Relaxed structures: ZnHgTe2

Films of ZnHgTe2 with (11-20) faces were cut to different thicknesses. Each has the bulk's composition, and bare surfaces. Indices refer to the conventional cell of the ordered crystal (R3m). On the cubic axes of the simpler crystal in which Zn and Hg aren't told apart, (11-20) is of the type {110}. The in-plane lattice was held at the bulk's, and all atoms relaxed.

The (11-20) surface of ZnHgTe2 (R3m), 9.0 Å film, relaxed in PBE:
16
Lattice="7.8718 -0.0018 0 -2.61 7.4069 0 0 0 19.7868" pbc="T T F"
Te 4.128 2.799 6.087
Te -1.383 6.396 6.457
Hg 3.7 0.195 7.061
Zn 6.295 3.853 7.14
Hg 2.703 3.672 8.362
Zn -2.504 7.306 8.678
Te 0.035 2.646 8.827
Te 2.831 6.459 8.94
Te 4.136 2.755 10.846
Te -1.27 6.35 10.96
Zn -1.199 3.603 11.109
Hg 1.398 7.376 11.425
Zn 7.6 0.149 12.647
Hg 2.395 3.898 12.726
Te -0.078 2.692 13.33
Te 2.823 6.502 13.7
